Relaxed structures: SnBiF5

In SnBiF5, every Sn atom was replaced by Ge or Pb. Each began in the structure of SnBiF5, and the atoms and the lattice relaxed within its symmetry.

SnBiF5 (C2/c), relaxed in r2SCAN:
{"group": "C2/c", "cell": {"a": 9.0, "b": 7.544, "c": 8.734, "beta": 109.06}, "sites": [["Bi", "4a", 0, 0, 0], ["F", "4e", 0, 0.0792, 0.75], ["F", "8f", 0.0538, 0.2819, 0.1083], ["F", "8f", 0.244, 0.4299, 0.4155], ["Sn", "4e", 0, 0.4835, 0.25]]}

PbBiF5 (C2/c), relaxed in r2SCAN:
{"group": "C2/c", "cell": {"a": 10.049, "b": 7.397, "c": 8.698, "beta": 114.46}, "sites": [["Bi", "4a", 0, 0, 0], ["F", "4e", 0, 0.0944, 0.75], ["F", "8f", 0.0104, 0.3021, 0.0598], ["F", "8f", 0.2427, 0.0189, 0.6141], ["Pb", "4e", 0, 0.4787, 0.75]]}

GeBiF5 (C2/c), held on the lattice of SnBiF5, relaxed in PBEsol (doubtful):
{"group": "C2/c", "cell": {"a": 9.643, "b": 7.485, "c": 8.729, "beta": 113.37}, "sites": [["Bi", "4a", 0, 0, 0], ["F", "4e", 0, 0.0863, 0.75], ["F", "8f", 0.0166, 0.2911, 0.1006], ["F", "8f", 0.2464, 0.4673, 0.3841], ["Ge", "4e", 0, 0.4718, 0.25]]}

GeBiF5 (C2/c), held on the lattice of SnBiF5, relaxed in r2SCAN (doubtful: it relaxed to a cell whose proportions differ from the given one's by over 8%):
{"group": "C2/c", "cell": {"a": 8.994, "b": 7.543, "c": 8.735, "beta": 108.99}, "sites": [["Bi", "4a", 0, 0, 0], ["F", "4e", 0, 0.0827, 0.75], ["F", "8f", 0.0429, 0.2837, 0.1163], ["F", "8f", 0.2411, 0.44, 0.4029], ["Ge", "4e", 0, 0.4627, 0.25]]}
